Relaxed structures: V4Fe5Al

Films of V4Fe5Al with (110) faces were cut to different thicknesses. Each has the bulk's composition, and bare surfaces. The in-plane lattice was held at the bulk's, and all atoms relaxed.

The (110) surface of V4Fe5Al (P4/mmm), 4.0 Å film, spin-polarized, relaxed in r2SCAN (doubtful):
20
Lattice="14.4906 0 0 0 4.0677 0 0 0 14.9976" pbc="T T F"
Al 7.245 2.034 5.99
V 1.506 2.034 6.413
V 4.499 2.034 6.396
V 9.992 2.034 6.396
V 12.985 2.034 6.413
Fe 0 0 6.661
Fe 2.969 0 6.663
Fe 5.904 0 6.685
Fe 8.586 0 6.685
Fe 11.521 0 6.663
Fe 0 2.034 8.337
Fe 2.969 2.034 8.335
Fe 5.904 2.034 8.313
Fe 8.586 2.034 8.313
Fe 11.521 2.034 8.335
V 1.506 0 8.584
V 4.499 0 8.602
V 9.992 0 8.602
V 12.985 0 8.584
Al 7.245 0 9.007

The (110) surface of V4Fe5Al (P4/mmm), 4.0 Å film, spin-polarized, relaxed in PBEsol (doubtful):
20
Lattice="14.2684 0 0 0 3.9952 0 0 0 14.9976" pbc="T T F"
Al 7.134 1.998 6.234
V 1.457 1.998 6.498
V 4.366 1.998 6.46
V 9.902 1.998 6.46
V 12.811 1.998 6.498
Fe 0 0 6.706
Fe 2.852 0 6.692
Fe 5.623 0 6.688
Fe 8.645 0 6.688
Fe 11.417 0 6.692
Fe 0 1.998 8.292
Fe 2.852 1.998 8.306
Fe 5.623 1.998 8.31
Fe 8.645 1.998 8.31
Fe 11.417 1.998 8.306
V 1.457 0 8.499
V 4.366 0 8.537
V 9.902 0 8.537
V 12.811 0 8.499
Al 7.134 0 8.763

The (110) surface of V4Fe5Al (P4/mmm), 6.0 Å film, spin-polarized, relaxed in r2SCAN (doubtful):
30
Lattice="14.4906 0 0 0 4.0677 0 0 0 16.9952" pbc="T T F"
Al 7.245 2.034 6.242
V 1.481 2.034 6.401
V 4.441 2.034 6.398
V 10.05 2.034 6.398
V 13.01 2.034 6.401
Fe 0 0 6.505
Fe 2.913 0 6.496
Fe 5.78 0 6.482
Fe 8.711 0 6.482
Fe 11.577 0 6.496
V 1.473 0 8.498
V 4.41 0 8.498
Al 7.245 0 8.498
V 10.081 0 8.498
V 13.018 0 8.498
Fe 0 2.034 8.498
Fe 2.931 2.034 8.498
Fe 5.75 2.034 8.498
Fe 8.74 2.034 8.498
Fe 11.56 2.034 8.498
Fe 0 0 10.49
Fe 2.913 0 10.499
Fe 5.78 0 10.514
Fe 8.711 0 10.514
Fe 11.577 0 10.499
V 1.481 2.034 10.594
V 4.441 2.034 10.597
V 10.05 2.034 10.597
V 13.01 2.034 10.594
Al 7.245 2.034 10.753

The (110) surface of V4Fe5Al (P4/mmm), 6.0 Å film, spin-polarized, relaxed in PBEsol:
30
Lattice="14.2684 0 0 0 3.9952 0 0 0 16.9952" pbc="T T F"
Al 7.134 1.998 6.303
V 1.456 1.998 6.451
V 4.352 1.998 6.458
V 9.917 1.998 6.458
V 12.812 1.998 6.451
Fe 5.583 0 6.633
Fe 8.685 0 6.633
Fe 0 0 6.674
Fe 2.808 0 6.659
Fe 11.46 0 6.659
V 1.431 0 8.498
V 4.312 0 8.498
Al 7.134 0 8.498
V 9.956 0 8.498
V 12.837 0 8.498
Fe 0 1.998 8.498
Fe 2.775 1.998 8.498
Fe 5.552 1.998 8.498
Fe 8.716 1.998 8.498
Fe 11.493 1.998 8.498
Fe 0 0 10.321
Fe 2.808 0 10.336
Fe 11.46 0 10.336
Fe 5.583 0 10.362
Fe 8.685 0 10.362
V 1.456 1.998 10.545
V 4.352 1.998 10.538
V 9.917 1.998 10.538
V 12.812 1.998 10.545
Al 7.134 1.998 10.692
